Computed properties of HfZr4MoN6 (P3m1)

The starting structure is that of ZrN (P6_3/mmc), with 1/6 of the Zr replaced by Hf and 1/6 of the Zr replaced by Mo in one ordered arrangement.

Our DFT code relaxed the cell in r2SCAN, with our DFT code's soft PAW datasets, plane waves to 500 eV, Gaussian smearing of 0.1 eV. A copy was also relaxed with the hybrid HSE06 (our DFT code), PBEsol (our DFT code) and the hybrid HSEsol+SOC (our DFT code).

Computing times, on virtual CPUs of a shared AMD EPYC server
Method | k-points | One run
r2SCAN (our DFT code) | 12×12×2 | 80 s on 1 CPU
r2SCAN (VASP) | 12×12×2 | not given
PBEsol (our DFT code) | 12×12×2 | 39 s on 1 CPU
r2SCAN+D3(BJ) (our DFT code) | 12×12×2 | 48 s on 1 CPU
MS0 (VASP) | 12×12×2 | not given
HSE06 (our DFT code) | 11×11×2 | 65 s on 6 CPUs
HSEsol+SOC (our DFT code) | 11×11×2 | 3.8 min on 16 CPUs
PBEsol+DMFT (w2dynamics) | 14×14×2 | not given
One run is the wall time to compute the 12-atom cell from scratch, at fixed geometry with those k-points, plus any analysis of its bands, orbitals and charges, which differs between methods. DMFT's k-points and times are for primitive cells, which can have fewer atoms, and one run covers its bands and all the iterations of its loop.

HSE06 tends to make a metal's bands too wide and its moments too large, so a GGA is often nearer to measurement. HSEsol+SOC tends to make a metal's bands too wide and its moments too large, so a GGA is often nearer to measurement. HSEsol is HSE06's screened hybrid on PBEsol in place of PBE. The density of states is a broadened average over interpolated bands, and can be 20% or more from the value at the Fermi level itself.

The crystal is trigonal (P3m1). Its primitive cell in POSCAR format:
HfZr4MoN6
1.0
3.1237 0 0
-1.5619 2.7052 0
0 0 16.4855
N Zr Mo Hf
6 4 1 1
Direct
0.3333 0.6667 0.9934
0.3333 0.6667 0.166
0.3333 0.6667 0.3333
0.3333 0.6667 0.5028
0.3333 0.6667 0.6657
0.3333 0.6667 0.8385
0.6667 0.3333 0.0836
0 0 0.2492
0.6667 0.3333 0.4174
0.6667 0.3333 0.7489
0 0 0.9163
0 0 0.5846

Formation energy (eV/atom): r2SCAN gives −1.570, HSE06 gives −1.461, PBEsol gives −1.579
Volume per atom (Å³): r2SCAN gives 11.61, HSE06 gives 11.45, PBEsol gives 11.36, HSEsol+SOC gives 11.24
Bulk modulus (GPa): PBEsol gives 279
Density of states within 0.4 eV of E_F (states/eV per atom): r2SCAN gives 0.39, HSE06 gives 0.29, PBEsol gives 0.40, HSEsol+SOC gives 0.29

It has no band gap in r2SCAN, and the states at the Fermi level are mainly Zr d and Mo d. It has none in HSE06 or HSEsol+SOC either. Dynamical mean-field theory (PBEsol+DMFT in w2dynamics; U = 3.7 eV and J = 0.53 eV on Mo d; a static U of 6 eV on N p) describes the paramagnet at 600 K. Such results depend on U and J, and some true Mott insulators stay metals. The paramagnet is a Fermi liquid. It has a mass enhancement of 1.1 and no large unscreened d moment.

At 0 K, PBEsol finds no imaginary vibration at the zone centre.